Hexagonal Pt2PBr from first principles

Pt2PBr was derived from Ni2PBr (P-6m2; itself made from MnSe by substitution) by replacing Ni by Pt.

How was it computed?
We optimised the atoms and lattice with plane-wave PBE in GPAW, keeping the symmetry. We then ran LAK (VASP) on the result. For comparison we relaxed it with the machine-learned potential MACE-MPA-0.

Computing times, on virtual CPUs of a shared server
Method | k-points | One run
PBE (GPAW) | 13×13×6 | 92 s on 2 CPUs
LAK (VASP) | 13×13×6 | not given
MACE-MPA-0 | n/a | under 1 s on 1 CPU
One run is the wall time to compute the 4-atom cell from scratch, at fixed geometry with those k-points, plus any analysis of its bands, orbitals and charges, which differs between methods.

A machine-learned potential finds that this structure, once disturbed, distorts and gains at least 193 meV per atom. The density of states is a broadened average over interpolated bands, and can be 20% or more from the value at the Fermi level itself. The formation energy's elemental references include the Br2 molecule and orthorhombic P. The Fermi velocity is from interpolated bands, which at times puts it 10 to 20% too low.

Where are the atoms?
data_Pt2PBr
_symmetry_space_group_name_H-M 'P-6m2'
_symmetry_Int_Tables_number 187
_cell_length_a 3.484
_cell_length_b 3.484
_cell_length_c 7.114
_cell_angle_alpha 90
_cell_angle_beta 90
_cell_angle_gamma 120
loop_
_atom_site_label
_atom_site_fract_x
_atom_site_fract_y
_atom_site_fract_z
P1 0.6667 0.3333 0
Pt1 0 0 0.1922
Br1 0.3333 0.6667 0.5

What does the calculation predict?
Formation energy (eV/atom): PBE gives −0.055, MACE-MPA-0 gives −0.183
Volume per atom (Å³): PBE gives 18.69, MACE-MPA-0 gives 18.74
Bulk modulus (GPa): MACE-MPA-0 gives 105
Density of states at E_F (states/eV per atom): PBE gives 0.60, LAK gives 0.50
Mean Fermi velocity (10⁵ m/s): PBE gives 3.3, LAK gives 3.5

It has no band gap in PBE, and the states at the Fermi level are mainly Pt d.

What is known of its stability?
At 0 K, MACE-MPA-0 finds it unstable, with imaginary vibration in a supercell of 32 atoms (down to 72i cm⁻¹).